Relaxed structures: Hf2ZrTiO8

In Hf2ZrTiO8, one Zr atom in 4 was replaced by Si or La. All runs used one cell of 48 atoms, in which the atoms and the lattice relaxed.

Si substituting for Zr in Hf2ZrTiO8 (I-4), 1 in 4, relaxed in PBEsol (Quantum ESPRESSO):
{"group": "I-4", "cell": {"a": 7.037, "c": 20.667}, "sites": [["Hf", "4e", 0, 0, 0.2536], ["Hf", "4f", 0, 0.5, 0.5016], ["Hf", "8g", 0.2427, 0.7471, 0.3743], ["O", "8g", 0.018, 0.2139, 0.8261], ["O", "8g", 0.025, 0.7369, 0.5791], ["O", "8g", 0.0275, 0.2066, 0.333], ["O", "8g", 0.0292, 0.7394, 0.0804], ["O", "8g", 0.0329, 0.2946, 0.2089], ["O", "8g", 0.0405, 0.754, 0.9516], ["O", "8g", 0.0412, 0.2617, 0.7015], ["O", "8g", 0.0466, 0.7509, 0.4542], ["Si", "2c", 0, 0.5, 0.25], ["Ti", "8g", 0.2439, 0.252, 0.8733], ["Zr", "2a", 0, 0, 0], ["Zr", "2b", 0, 0, 0.5], ["Zr", "2d", 0, 0.5, 0.75]]}

La substituting for Zr in Hf2ZrTiO8 (I-4), 1 in 4, spin-polarized, relaxed in PBEsol (Quantum ESPRESSO):
{"group": "I-4", "cell": {"a": 7.146, "c": 20.809}, "sites": [["Hf", "4e", 0, 0, 0.2521], ["Hf", "4f", 0, 0.5, 0.5004], ["Hf", "8g", 0.2469, 0.2527, 0.6235], ["La", "2c", 0, 0.5, 0.25], ["O", "8g", 0.0258, 0.7503, 0.5781], ["O", "8g", 0.0263, 0.7452, 0.0745], ["O", "8g", 0.0318, 0.2388, 0.3307], ["O", "8g", 0.0332, 0.2826, 0.8313], ["O", "8g", 0.0383, 0.7509, 0.9517], ["O", "8g", 0.0385, 0.2196, 0.1934], ["O", "8g", 0.0442, 0.7492, 0.4539], ["O", "8g", 0.0612, 0.2457, 0.706], ["Ti", "8g", 0.2469, 0.7523, 0.1224], ["Zr", "2a", 0, 0, 0], ["Zr", "2b", 0, 0, 0.5], ["Zr", "2d", 0, 0.5, 0.75]]}
